Relaxed structures: HfAlC2

One point defect at a time was put into HfAlC2: C vacancy (next to 4 Al and 2 Hf); Hf vacancy; Al-on-Hf antisite. The perfect cell has 32 atoms. Its lattice was held, and the atoms relaxed.

A neutral C vacancy (next to 4 Al and 2 Hf) in HfAlC2 (P4/mmm), 32-atom cell, relaxed in r2SCAN:
{"group": "I4/mmm", "cell": {"a": 9.051, "c": 8.924}, "sites": [["Al", "8i", 0, 0.2519, 0], ["Al", "8j", 0, 0.281, 0.5], ["C", "2a", 0, 0, 0], ["C", "4c", 0, 0.5, 0], ["C", "8h", 0.2467, 0.2467, 0], ["C", "16n", 0, 0.2476, 0.2587], ["Hf", "4d", 0, 0.5, 0.25], ["Hf", "4e", 0, 0, 0.2343], ["Hf", "8f", 0.25, 0.25, 0.25]]}

A neutral C vacancy (next to 4 Al and 2 Hf) in HfAlC2 (P4/mmm), 32-atom cell, relaxed in PBEsol:
{"group": "I4/mmm", "cell": {"a": 9.006, "c": 8.878}, "sites": [["Al", "8i", 0, 0.252, 0], ["Al", "8j", 0, 0.2779, 0.5], ["C", "2a", 0, 0, 0], ["C", "4c", 0, 0.5, 0], ["C", "8h", 0.2491, 0.2491, 0.5], ["C", "16n", 0, 0.2479, 0.2553], ["Hf", "4d", 0, 0.5, 0.25], ["Hf", "4e", 0, 0, 0.235], ["Hf", "8f", 0.25, 0.25, 0.25]]}

A neutral C vacancy (next to 4 Al and 2 Hf) in HfAlC2 (P4/mmm), 32-atom cell, relaxed in r2SCAN+SOC:
{"group": "I4/mmm", "cell": {"a": 9.043, "c": 8.913}, "sites": [["Al", "8i", 0, 0.2518, 0], ["Al", "8j", 0, 0.2807, 0.5], ["C", "2a", 0, 0, 0], ["C", "4c", 0, 0.5, 0], ["C", "8h", 0.2465, 0.2465, 0], ["C", "16n", 0, 0.2475, 0.2589], ["Hf", "4d", 0, 0.5, 0.25], ["Hf", "4e", 0, 0, 0.2347], ["Hf", "8f", 0.25, 0.25, 0.25]]}

A neutral Hf vacancy in HfAlC2 (P4/mmm), 32-atom cell, relaxed in r2SCAN:
{"group": "I4/mmm", "cell": {"a": 9.051, "c": 8.924}, "sites": [["Al", "16n", 0, 0.2441, 0.2463], ["C", "4d", 0, 0.5, 0.25], ["C", "4e", 0, 0, 0.2576], ["C", "8f", 0.25, 0.25, 0.25], ["C", "8i", 0, 0.2606, 0], ["C", "8j", 0, 0.2482, 0.5], ["Hf", "2b", 0, 0, 0.5], ["Hf", "4c", 0, 0.5, 0], ["Hf", "8h", 0.2437, 0.2437, 0]]}

A neutral Hf vacancy in HfAlC2 (P4/mmm), 32-atom cell, relaxed in PBEsol:
{"group": "I4/mmm", "cell": {"a": 9.006, "c": 8.878}, "sites": [["Al", "16n", 0, 0.2451, 0.2469], ["C", "4d", 0, 0.5, 0.25], ["C", "4e", 0, 0, 0.2566], ["C", "8f", 0.25, 0.25, 0.25], ["C", "8i", 0, 0.26, 0], ["C", "8j", 0, 0.2483, 0.5], ["Hf", "2b", 0, 0, 0.5], ["Hf", "4c", 0, 0.5, 0], ["Hf", "8h", 0.2441, 0.2441, 0]]}

A neutral Hf vacancy in HfAlC2 (P4/mmm), 32-atom cell, relaxed in r2SCAN+SOC:
{"group": "I4/mmm", "cell": {"a": 9.043, "c": 8.913}, "sites": [["Al", "16n", 0, 0.2442, 0.2465], ["C", "4d", 0, 0.5, 0.25], ["C", "4e", 0, 0, 0.2576], ["C", "8f", 0.25, 0.25, 0.25], ["C", "8i", 0, 0.2606, 0], ["C", "8j", 0, 0.2483, 0.5], ["Hf", "2b", 0, 0, 0.5], ["Hf", "4c", 0, 0.5, 0], ["Hf", "8h", 0.2438, 0.2438, 0]]}

A neutral Al-on-Hf antisite in HfAlC2 (P4/mmm), 32-atom cell, relaxed in r2SCAN:
{"group": "I4/mmm", "cell": {"a": 9.051, "c": 8.924}, "sites": [["Al", "2a", 0, 0, 0], ["Al", "16n", 0, 0.2467, 0.2499], ["C", "4d", 0, 0.5, 0.25], ["C", "4e", 0, 0, 0.2427], ["C", "8f", 0.25, 0.25, 0.25], ["C", "8i", 0, 0.2502, 0], ["C", "8j", 0, 0.2487, 0.5], ["Hf", "2b", 0, 0, 0.5], ["Hf", "4c", 0, 0.5, 0], ["Hf", "8h", 0.2462, 0.2462, 0]]}

A neutral Al-on-Hf antisite in HfAlC2 (P4/mmm), 32-atom cell, relaxed in PBEsol:
{"group": "I4/mmm", "cell": {"a": 9.006, "c": 8.878}, "sites": [["Al", "2a", 0, 0, 0], ["Al", "16n", 0, 0.2473, 0.2503], ["C", "4d", 0, 0.5, 0.25], ["C", "4e", 0, 0, 0.2428], ["C", "8f", 0.25, 0.25, 0.25], ["C", "8i", 0, 0.2505, 0], ["C", "8j", 0, 0.2488, 0.5], ["Hf", "2b", 0, 0, 0.5], ["Hf", "4c", 0, 0.5, 0], ["Hf", "8h", 0.2466, 0.2466, 0]]}

A neutral Al-on-Hf antisite in HfAlC2 (P4/mmm), 32-atom cell, relaxed in r2SCAN+SOC:
{"group": "I4/mmm", "cell": {"a": 9.043, "c": 8.913}, "sites": [["Al", "2a", 0, 0, 0], ["Al", "16n", 0, 0.2467, 0.2499], ["C", "4d", 0, 0.5, 0.25], ["C", "4e", 0, 0, 0.2429], ["C", "8f", 0.25, 0.25, 0.25], ["C", "8i", 0, 0.2503, 0], ["C", "8j", 0, 0.2487, 0.5], ["Hf", "2b", 0, 0, 0.5], ["Hf", "4c", 0, 0.5, 0], ["Hf", "8h", 0.2463, 0.2463, 0]]}
